Relaxed structures: Ir2RhCo3

Films of Ir2RhCo3 with (11-20) faces were cut to different thicknesses. Each has the bulk's composition, and bare surfaces. The in-plane lattice was held at the bulk's, and all atoms relaxed.

Ir2RhCo3 (P3m1), spin-polarized, relaxed in r2SCAN:
{"group": "P3m1", "cell": {"a": 2.648, "c": 12.604}, "sites": [["Co", "1a", 0, 0, 0.321], ["Co", "1b", "1/3", "2/3", 0.0115], ["Co", "1c", "2/3", "1/3", 0.1663], ["Ir", "1b", "1/3", "2/3", 0.4881], ["Ir", "1c", "2/3", "1/3", 0.6671], ["Rh", "1a", 0, 0, 0.846]]}

The (11-20) surface of Ir2RhCo3 (P3m1), 3.9 Å film, spin-polarized, relaxed in PBEsol:
18
Lattice="12.4506 0 0 0 4.557 0 0 0 15.631" pbc="T T F"
Ir 4.163 0.791 6.546
Ir 6.318 2.278 6.569
Rh 1.979 3.815 6.566
Co 10.379 0.743 6.718
Co 12.329 2.292 6.714
Co 8.414 3.75 6.703
Ir 6.341 0.009 7.815
Co 12.339 0.044 7.815
Rh 1.967 1.519 7.815
Co 8.407 1.467 7.815
Co 10.371 3.013 7.815
Ir 4.141 3.066 7.815
Co 10.379 0.743 8.913
Co 12.329 2.292 8.917
Co 8.414 3.75 8.928
Ir 4.163 0.791 9.085
Ir 6.318 2.278 9.062
Rh 1.979 3.815 9.065

The (11-20) surface of Ir2RhCo3 (P3m1), 3.9 Å film, spin-polarized, relaxed in r2SCAN (doubtful):
18
Lattice="12.6044 0 0 0 4.586 0 0 0 15.631" pbc="T T F"
Ir 4.227 0.796 6.56
Ir 6.366 2.296 6.551
Rh 2.021 3.831 6.563
Co 10.506 0.743 6.736
Co 12.48 2.346 6.714
Co 8.515 3.74 6.701
Ir 6.433 0.007 7.815
Co 12.54 0.086 7.815
Co 8.472 1.437 7.815
Rh 1.977 1.532 7.815
Co 10.498 3.039 7.815
Ir 4.196 3.083 7.815
Co 10.506 0.743 8.895
Co 12.48 2.346 8.917
Co 8.515 3.74 8.93
Ir 4.227 0.796 9.071
Ir 6.366 2.296 9.08
Rh 2.021 3.831 9.068

The (11-20) surface of Ir2RhCo3 (P3m1), 5.3 Å film, spin-polarized, relaxed in PBEsol:
24
Lattice="12.4506 0 0 0 4.557 0 0 0 16.9465" pbc="T T F"
Rh 1.904 3.806 6.523
Ir 4.151 0.805 6.568
Ir 6.367 2.293 6.608
Co 10.374 0.749 6.841
Co 12.327 2.228 6.804
Co 8.446 3.78 6.775
Ir 4.123 3.08 7.585
Ir 6.322 0.019 7.654
Rh 1.993 1.518 7.777
Co 8.407 1.522 7.801
Co 10.39 3.034 7.802
Co 12.349 4.509 7.792
Co 10.39 0.756 9.144
Co 8.407 3.8 9.145
Co 12.349 2.23 9.154
Rh 1.993 3.796 9.169
Ir 6.322 2.297 9.292
Ir 4.123 0.802 9.362
Co 10.374 3.028 10.105
Co 12.327 4.506 10.143
Co 8.446 1.502 10.171
Ir 6.367 0.014 10.339
Rh 1.904 1.527 10.423
Ir 4.151 3.083 10.378

The (11-20) surface of Ir2RhCo3 (P3m1), 5.3 Å film, spin-polarized, relaxed in r2SCAN (doubtful):
24
Lattice="12.6044 0 0 0 4.586 0 0 0 16.9465" pbc="T T F"
Ir 4.207 0.826 6.534
Rh 1.926 3.831 6.496
Ir 6.441 2.316 6.603
Co 12.496 2.255 6.803
Co 8.535 3.803 6.773
Co 10.513 0.729 6.861
Ir 4.174 3.119 7.52
Ir 6.382 0.035 7.645
Rh 2.027 1.525 7.763
Co 8.511 1.531 7.805
Co 10.507 3.017 7.794
Co 12.512 4.531 7.782
Co 8.511 3.824 9.141
Co 10.507 0.724 9.153
Co 12.512 2.238 9.164
Rh 2.027 3.818 9.184
Ir 6.382 2.328 9.301
Ir 4.174 0.826 9.427
Co 10.513 3.022 10.085
Co 12.496 4.548 10.143
Co 8.535 1.51 10.173
Ir 6.441 0.023 10.343
Ir 4.207 3.119 10.413
Rh 1.926 1.538 10.45

The (11-20) surface of Ir2RhCo3 (P3m1), 6.6 Å film, spin-polarized, relaxed in PBEsol:
30
Lattice="12.4506 0 0 0 4.557 0 0 0 18.262" pbc="T T F"
Ir 4.154 0.781 6.545
Rh 1.935 3.804 6.55
Ir 6.362 2.286 6.567
Co 10.384 0.747 6.843
Co 12.284 2.281 6.808
Co 8.47 3.771 6.779
Ir 6.361 0.016 7.72
Rh 1.948 1.511 7.747
Ir 4.139 3.056 7.7
Co 8.421 1.524 7.839
Co 10.376 3.029 7.9
Co 12.332 4.536 7.855
Ir 4.14 0.768 9.131
Co 10.375 0.761 9.131
Co 12.351 2.213 9.131
Ir 6.327 2.306 9.131
Rh 1.97 3.777 9.131
Co 8.394 3.843 9.131
Co 8.421 1.524 10.423
Co 10.376 3.029 10.362
Co 12.332 4.536 10.407
Ir 6.361 0.016 10.542
Rh 1.948 1.511 10.515
Ir 4.139 3.056 10.562
Co 10.384 0.747 11.419
Co 12.284 2.281 11.454
Co 8.47 3.771 11.483
Ir 4.154 0.781 11.717
Ir 6.362 2.286 11.695
Rh 1.935 3.804 11.712

The (11-20) surface of Ir2RhCo3 (P3m1), 6.6 Å film, spin-polarized, relaxed in r2SCAN:
30
Lattice="12.6044 0 0 0 4.586 0 0 0 18.262" pbc="T T F"
Ir 4.222 0.79 6.541
Rh 1.956 3.812 6.532
Ir 6.429 2.314 6.56
Co 12.452 2.314 6.813
Co 8.562 3.785 6.777
Co 10.518 0.744 6.861
Ir 6.429 0.022 7.709
Rh 1.981 1.511 7.724
Ir 4.191 3.084 7.68
Co 8.511 1.527 7.827
Co 10.495 3.04 7.911
Co 12.502 4.564 7.851
Ir 4.187 0.78 9.131
Co 10.498 0.755 9.131
Co 12.497 2.225 9.131
Ir 6.392 2.335 9.131
Rh 1.993 3.794 9.131
Co 8.512 3.885 9.131
Co 8.511 1.527 10.434
Co 10.495 3.04 10.35
Co 12.502 4.564 10.411
Rh 1.981 1.511 10.538
Ir 6.429 0.022 10.553
Ir 4.191 3.084 10.582
Co 10.518 0.744 11.401
Co 12.452 2.314 11.449
Co 8.562 3.785 11.485
Ir 4.222 0.79 11.721
Ir 6.429 2.314 11.702
Rh 1.956 3.812 11.73

The (11-20) surface of Ir2RhCo3 (P3m1), 7.9 Å film, spin-polarized, relaxed in PBEsol:
36
Lattice="12.4506 0 0 0 4.557 0 0 0 19.5774" pbc="T T F"
Ir 4.167 0.777 6.525
Rh 1.956 3.799 6.543
Ir 6.337 2.286 6.554
Co 8.467 3.768 6.813
Co 10.381 0.748 6.898
Co 12.284 2.293 6.858
Ir 6.366 0.011 7.765
Rh 1.944 1.508 7.774
Co 8.42 1.514 7.842
Ir 4.142 3.052 7.754
Co 10.373 3.031 7.916
Co 12.332 4.556 7.864
Ir 4.139 0.766 9.112
Ir 6.353 2.303 9.118
Rh 1.948 3.776 9.105
Co 10.376 0.761 9.203
Co 12.322 2.232 9.191
Co 8.426 3.832 9.175
Co 8.426 1.553 10.403
Co 10.376 3.04 10.375
Co 12.322 4.51 10.387
Ir 6.353 0.025 10.46
Rh 1.948 1.497 10.473
Ir 4.139 3.044 10.465
Co 10.373 0.753 11.662
Co 12.332 2.277 11.714
Co 8.42 3.792 11.735
Ir 4.142 0.773 11.823
Ir 6.366 2.29 11.813
Rh 1.944 3.787 11.803
Co 12.284 0.015 12.72
Co 10.381 3.026 12.68
Co 8.467 1.489 12.764
Ir 6.337 0.007 13.024
Rh 1.956 1.521 13.034
Ir 4.167 3.055 13.052

The (11-20) surface of Ir2RhCo3 (P3m1), 7.9 Å film, spin-polarized, relaxed in r2SCAN (doubtful):
36
Lattice="12.6044 0 0 0 4.586 0 0 0 19.5774" pbc="T T F"
Ir 4.225 0.784 6.516
Ir 6.397 2.311 6.541
Rh 1.994 3.811 6.504
Co 8.566 3.786 6.811
Co 10.511 0.752 6.929
Co 12.444 2.316 6.853
Ir 6.429 0.019 7.746
Rh 1.974 1.509 7.736
Ir 4.191 3.08 7.74
Co 8.503 1.529 7.83
Co 12.518 4.576 7.847
Co 10.501 3.051 7.925
Ir 4.182 0.777 9.104
Ir 6.421 2.333 9.111
Rh 1.973 3.784 9.097
Co 10.503 0.759 9.226
Co 12.488 2.225 9.202
Co 8.525 3.874 9.186
Co 8.525 1.581 10.391
Co 10.503 3.052 10.351
Co 12.488 4.518 10.376
Ir 6.421 0.04 10.466
Rh 1.973 1.491 10.48
Ir 4.182 3.07 10.474
Co 10.501 0.758 11.652
Co 12.518 2.283 11.731
Co 8.503 3.822 11.747
Ir 4.191 0.787 11.837
Ir 6.429 2.312 11.831
Rh 1.974 3.802 11.841
Co 10.511 3.045 12.648
Co 12.444 0.023 12.724
Co 8.566 1.493 12.767
Ir 6.397 0.018 13.037
Rh 1.994 1.518 13.074
Ir 4.225 3.077 13.062
